Relaxed structures: MnPtAl

In MnPtAl, every Mn atom was replaced by V, Cr or Fe. Each began in the structure of MnPtAl, and the atoms and the lattice relaxed within its symmetry.

MnPtAl (P63/mmc), spin-polarized, relaxed in r2SCAN (VASP):
{"group": "P6_3/mmc", "cell": {"a": 4.327, "c": 5.505}, "sites": [["Al", "2d", "1/3", "2/3", 0.75], ["Mn", "2a", 0, 0, 0], ["Pt", "2c", "1/3", "2/3", 0.25]]}

MnPtAl (P63/mmc), spin-polarized, relaxed in BEEF-vdW (VASP):
{"group": "P6_3/mmc", "cell": {"a": 4.364, "c": 5.49}, "sites": [["Al", "2d", "1/3", "2/3", 0.75], ["Mn", "2a", 0, 0, 0], ["Pt", "2c", "1/3", "2/3", 0.25]]}

MnPtAl (P63/mmc), spin-polarized, relaxed in LAK (VASP):
{"group": "P6_3/mmc", "cell": {"a": 4.371, "c": 5.555}, "sites": [["Al", "2d", "1/3", "2/3", 0.75], ["Mn", "2a", 0, 0, 0], ["Pt", "2c", "1/3", "2/3", 0.25]]}

MnPtAl (P63/mmc), spin-polarized, relaxed in vdW-DF-cx (SIESTA):
{"group": "P6_3/mmc", "cell": {"a": 4.321, "c": 5.31}, "sites": [["Al", "2d", "1/3", "2/3", 0.75], ["Mn", "2a", 0, 0, 0], ["Pt", "2c", "1/3", "2/3", 0.25]]}

VPtAl (P63/mmc), spin-polarized, relaxed in PBEsol (VASP):
{"group": "P6_3/mmc", "cell": {"a": 4.353, "c": 5.154}, "sites": [["Al", "2d", "1/3", "2/3", 0.75], ["Pt", "2c", "1/3", "2/3", 0.25], ["V", "2a", 0, 0, 0]]}

VPtAl (P63/mmc), spin-polarized, relaxed in LAK (VASP):
{"group": "P6_3/mmc", "cell": {"a": 4.383, "c": 5.502}, "sites": [["Al", "2d", "1/3", "2/3", 0.75], ["Pt", "2c", "1/3", "2/3", 0.25], ["V", "2a", 0, 0, 0]]}

VPtAl (P63/mmc), spin-polarized, relaxed in vdW-DF-cx (SIESTA):
{"group": "P6_3/mmc", "cell": {"a": 4.371, "c": 5.186}, "sites": [["Al", "2d", "1/3", "2/3", 0.75], ["Pt", "2c", "1/3", "2/3", 0.25], ["V", "2a", 0, 0, 0]]}

CrPtAl (P63/mmc), spin-polarized, not the ground state, relaxed in PBEsol (VASP):
{"group": "P6_3/mmc", "cell": {"a": 4.292, "c": 5.395}, "sites": [["Al", "2d", "1/3", "2/3", 0.75], ["Cr", "2a", 0, 0, 0], ["Pt", "2c", "1/3", "2/3", 0.25]]}

CrPtAl (P63/mmc), spin-polarized, not the ground state, relaxed in LAK (VASP):
{"group": "P6_3/mmc", "cell": {"a": 4.351, "c": 5.553}, "sites": [["Al", "2d", "1/3", "2/3", 0.75], ["Cr", "2a", 0, 0, 0], ["Pt", "2c", "1/3", "2/3", 0.25]]}

CrPtAl (P63/mmc), spin-polarized, not the ground state, relaxed in vdW-DF-cx (SIESTA):
{"group": "P6_3/mmc", "cell": {"a": 4.323, "c": 5.413}, "sites": [["Al", "2d", "1/3", "2/3", 0.75], ["Cr", "2a", 0, 0, 0], ["Pt", "2c", "1/3", "2/3", 0.25]]}

FePtAl (P63/mmc), spin-polarized, unstable to distortion according to a learned potential, relaxed in PBEsol (VASP):
{"group": "P6_3/mmc", "cell": {"a": 4.274, "c": 5.166}, "sites": [["Al", "2d", "1/3", "2/3", 0.75], ["Fe", "2a", 0, 0, 0], ["Pt", "2c", "1/3", "2/3", 0.25]]}

FePtAl (P63/mmc), spin-polarized, unstable to distortion according to a learned potential, relaxed in BEEF-vdW (VASP):
{"group": "P6_3/mmc", "cell": {"a": 4.34, "c": 5.256}, "sites": [["Al", "2d", "1/3", "2/3", 0.75], ["Fe", "2a", 0, 0, 0], ["Pt", "2c", "1/3", "2/3", 0.25]]}

FePtAl (P63/mmc), spin-polarized, unstable to distortion according to a learned potential, relaxed in LAK (VASP):
{"group": "P6_3/mmc", "cell": {"a": 4.349, "c": 5.306}, "sites": [["Al", "2d", "1/3", "2/3", 0.75], ["Fe", "2a", 0, 0, 0], ["Pt", "2c", "1/3", "2/3", 0.25]]}

FePtAl (P63/mmc), spin-polarized, unstable to distortion according to a learned potential, relaxed in vdW-DF-cx (SIESTA):
{"group": "P6_3/mmc", "cell": {"a": 4.294, "c": 5.191}, "sites": [["Al", "2d", "1/3", "2/3", 0.75], ["Fe", "2a", 0, 0, 0], ["Pt", "2c", "1/3", "2/3", 0.25]]}

VPtAl (P63/mmc), held on the lattice of MnPtAl, spin-polarized, relaxed in r2SCAN (VASP):
{"group": "P6_3/mmc", "cell": {"a": 4.327, "c": 5.506}, "sites": [["Al", "2d", "1/3", "2/3", 0.75], ["Pt", "2c", "1/3", "2/3", 0.25], ["V", "2a", 0, 0, 0]]}

VPtAl (P63/mmc), held on the lattice of MnPtAl, spin-polarized, relaxed in PBEsol (VASP):
{"group": "P6_3/mmc", "cell": {"a": 4.295, "c": 5.282}, "sites": [["Al", "2d", "1/3", "2/3", 0.75], ["Pt", "2c", "1/3", "2/3", 0.25], ["V", "2a", 0, 0, 0]]}

VPtAl (P63/mmc), held on the lattice of MnPtAl, spin-polarized, relaxed in LAK (VASP):
{"group": "P6_3/mmc", "cell": {"a": 4.371, "c": 5.554}, "sites": [["Al", "2d", "1/3", "2/3", 0.75], ["Pt", "2c", "1/3", "2/3", 0.25], ["V", "2a", 0, 0, 0]]}

VPtAl (P63/mmc), held on the lattice of MnPtAl, spin-polarized, relaxed in vdW-DF-cx (SIESTA):
{"group": "P6_3/mmc", "cell": {"a": 4.321, "c": 5.31}, "sites": [["Al", "2d", "1/3", "2/3", 0.75], ["Pt", "2c", "1/3", "2/3", 0.25], ["V", "2a", 0, 0, 0]]}
